Relaxed structures: TaW3S2Se6

In TaW3S2Se6, every Ta atom was replaced by V, Nb or Mo. Each began in the structure of TaW3S2Se6, and the atoms and the lattice relaxed within its symmetry.

MoW3S2Se6 (Pm), relaxed in PBE+D3(BJ) (GPAW):
{"group": "Pm", "cell": {"a": 5.619, "b": 3.244, "c": 12.597, "beta": 90.01}, "sites": [["Mo", "1a", 0.3325, 0, 0.2477], ["S", "1a", 0.3333, 0, 0.8786], ["S", "1b", 0.8334, 0.5, 0.8787], ["Se", "1a", 0.3333, 0, 0.6215], ["Se", "1a", 0.6661, 0, 0.1134], ["Se", "1a", 0.6662, 0, 0.3817], ["Se", "1b", 0.1671, 0.5, 0.3819], ["Se", "1b", 0.1671, 0.5, 0.1133], ["Se", "1b", 0.8333, 0.5, 0.6215], ["W", "1a", 0.6667, 0, 0.7571], ["W", "1b", 0.1667, 0.5, 0.7571], ["W", "1b", 0.8343, 0.5, 0.2476]]}
